Relaxed structures: ScSb3Te6

One point defect at a time was put into ScSb3Te6: Te vacancy (site 3 of 6); Te vacancy (site 4 of 6). The perfect cell has 30 atoms. Its lattice was held, and the atoms relaxed.

ScSb3Te6 (Cm), relaxed in PBE+D3(BJ) (VASP):
{"group": "Cm", "cell": {"a": 7.298, "b": 4.214, "c": 20.186, "beta": 96.92}, "sites": [["Sb", "2a", 0.1979, 0, 0.5967], ["Sb", "2a", 0.2004, 0.5, 0.0999], ["Sb", "2a", 0.3011, 0, 0.9018], ["Sc", "2a", 0.3009, 0.5, 0.4033], ["Te", "2a", 0.105, 0.5, 0.8138], ["Te", "2a", 0.1087, 0, 0.3276], ["Te", "2a", 0.3931, 0.5, 0.6814], ["Te", "2a", 0.3954, 0, 0.1853], ["Te", "2a", 0.4977, 0, 0.4919], ["Te", "2a", 0.4997, 0.5, 0.9983]]}

A neutral Te vacancy (site 3 of 6) in ScSb3Te6 (Cm), 30-atom cell, spin-polarized, relaxed in PBE+D3(BJ) (VASP):
29
Lattice="-6.3205 -3.6492 0 6.3205 -3.6492 0 2.1068 1.2164 20.0389" pbc="T T T"
Sb -4.22 -2.436 1.988
Sb -0.002 -2.43 1.99
Sb 4.215 -2.435 1.99
Te 0.006 -4.935 3.699
Te -2.074 -1.197 3.684
Te 2.05 -1.177 3.699
Te -2.089 -3.644 6.448
Te 2.12 -3.636 6.448
Sc 0.019 -2.728 8.152
Sc -3.942 -2.276 8.154
Sc 3.968 -2.269 8.152
Te 0.009 -5.04 9.742
Te -1.916 -1.106 9.677
Te 1.96 -1.122 9.742
Sb 2.148 -3.694 12.066
Sb -2.125 -3.591 12.066
Sb -0.059 -0.034 12.134
Te 0.024 -2.491 13.744
Te -4.217 -2.435 13.741
Te 4.175 -2.383 13.744
Te -0.011 -4.874 16.292
Te -2.095 -1.209 16.279
Te 2.094 -1.222 16.292
Sb 2.104 -3.653 18.055
Sb -2.112 -3.65 18.055
Sb -0.013 -0.008 18.073
Te 0.002 -2.443 19.973
Te 4.206 -2.425 19.973
Te 2.097 1.211 20.025

A neutral Te vacancy (site 4 of 6) in ScSb3Te6 (Cm), 30-atom cell, relaxed in PBE+D3(BJ) (VASP):
29
Lattice="-6.3205 -3.6492 0 6.3205 -3.6492 0 2.1068 1.2164 20.0389" pbc="T T T"
Sb 4.21 -2.435 1.831
Sb -4.22 -2.436 1.994
Sb -0.006 -2.437 1.994
Te -0.021 -4.877 3.667
Te 4.21 -4.85 3.66
Te 2.118 -1.227 3.66
Te -2.098 -3.651 6.588
Te 2.109 -3.648 6.599
Te 6.323 -3.641 6.588
Sc -4.205 -2.437 8.114
Sc 0.001 -2.423 8.114
Sc 4.212 -2.434 8.109
Te 0.01 -4.86 9.917
Te -2.108 -1.222 9.89
Te 2.102 -1.214 9.89
Sb -2.098 -3.649 12.013
Sb 2.116 -3.644 12.02
Sb 6.325 -3.641 12.013
Te 2.082 -6.064 13.716
Te 0.004 -2.463 13.716
Te 4.252 -2.411 13.717
Te -2.111 -1.219 16.368
Te 2.102 -1.218 16.368
Sb -1.941 -3.751 17.987
Sb 1.928 -3.752 17.98
Sb 6.315 -3.454 17.987
Te -4.159 -2.467 19.942
Te 4.152 -2.469 19.942
Te -0.002 -2.369 19.942
